Relaxed structures: ScZnSi

In ScZnSi, one Si atom in 12 was replaced by Ga, Ge or As. All runs used one cell of 36 atoms, in which the atoms and the lattice relaxed.

ScZnSi (P-6m2), relaxed in PBE (our DFT code):
{"group": "P-6m2", "cell": {"a": 4.188, "c": 3.263}, "sites": [["Sc", "1a", 0, 0, 0], ["Si", "1d", "1/3", "2/3", 0.5], ["Zn", "1f", "2/3", "1/3", 0.5]]}

ScZnSi (P-6m2), relaxed in r2SCAN (VASP) (doubtful: it relaxed to a cell whose proportions differ from the given one's by over 8%):
{"group": "P-6m2", "cell": {"a": 4.065, "c": 3.518}, "sites": [["Sc", "1a", 0, 0, 0], ["Si", "1d", "1/3", "2/3", 0.5], ["Zn", "1f", "2/3", "1/3", 0.5]]}

Ga substituting for Si in ScZnSi (P-6m2), 1 in 12, relaxed in PBE (our DFT code):
{"group": "P-6m2", "cell": {"a": 8.391, "c": 9.816}, "sites": [["Ga", "1a", 0, 0, 0], ["Sc", "1d", "1/3", "2/3", 0.5], ["Sc", "2h", "1/3", "2/3", 0.1665], ["Sc", "3k", 0.3249, 0.1625, 0.5], ["Sc", "6n", 0.3405, 0.1703, 0.1672], ["Si", "2g", 0, 0, 0.3218], ["Si", "3j", 0.0001, 0.5001, 0], ["Si", "6n", 0.0003, 0.5001, 0.3345], ["Zn", "1e", "2/3", "1/3", 0], ["Zn", "2i", "2/3", "1/3", 0.3442], ["Zn", "3j", 0.1678, 0.3357, 0], ["Zn", "6n", 0.1665, 0.333, 0.3317]]}

Ge substituting for Si in ScZnSi (P-6m2), 1 in 12, relaxed in PBE (our DFT code):
{"group": "P-6m2", "cell": {"a": 8.391, "c": 9.798}, "sites": [["Ge", "1a", 0, 0, 0], ["Sc", "1d", "1/3", "2/3", 0.5], ["Sc", "2h", "1/3", "2/3", 0.1673], ["Sc", "3k", 0.3299, 0.1649, 0.5], ["Sc", "6n", 0.3375, 0.1687, 0.1678], ["Si", "2g", 0, 0, 0.3332], ["Si", "3j", 0.5008, 0.0015, 0], ["Si", "6n", 0.0002, 0.5001, 0.3361], ["Zn", "1e", "2/3", "1/3", 0], ["Zn", "2i", "2/3", "1/3", 0.339], ["Zn", "3j", 0.1692, 0.3383, 0], ["Zn", "6n", 0.1666, 0.3333, 0.3304]]}

As substituting for Si in ScZnSi (P-6m2), 1 in 12, relaxed in PBE (our DFT code):
{"group": "P-6m2", "cell": {"a": 8.056, "c": 11.212}, "sites": [["As", "1a", 0, 0, 0], ["Sc", "1d", "1/3", "2/3", 0.5], ["Sc", "2h", "1/3", "2/3", 0.1682], ["Sc", "3k", 0.3325, 0.1663, 0.5], ["Sc", "6n", 0.337, 0.1685, 0.1678], ["Si", "2g", 0, 0, 0.3373], ["Si", "3j", 0.5017, 0.0033, 0], ["Si", "6n", 0.0001, 0.5, 0.336], ["Zn", "1e", "2/3", "1/3", 0], ["Zn", "2i", "2/3", "1/3", 0.3333], ["Zn", "3j", 0.1711, 0.3422, 0], ["Zn", "6n", 0.1665, 0.3329, 0.3278]]}

As substituting for Si in ScZnSi (P-6m2), 1 in 12, relaxed in r2SCAN (our DFT code):
{"group": "P-6m2", "cell": {"a": 7.982, "c": 11.285}, "sites": [["As", "1a", 0, 0, 0], ["Sc", "1d", "1/3", "2/3", 0.5], ["Sc", "2h", "1/3", "2/3", 0.1682], ["Sc", "3k", 0.3329, 0.1664, 0.5], ["Sc", "6n", 0.3369, 0.1684, 0.1679], ["Si", "2g", 0, 0, 0.3365], ["Si", "3j", 0.5016, 0.0032, 0], ["Si", "6n", 0.5, 0, 0.3356], ["Zn", "1e", "2/3", "1/3", 0], ["Zn", "2i", "2/3", "1/3", 0.3336], ["Zn", "3j", 0.1709, 0.3418, 0], ["Zn", "6n", 0.1665, 0.333, 0.3285]]}
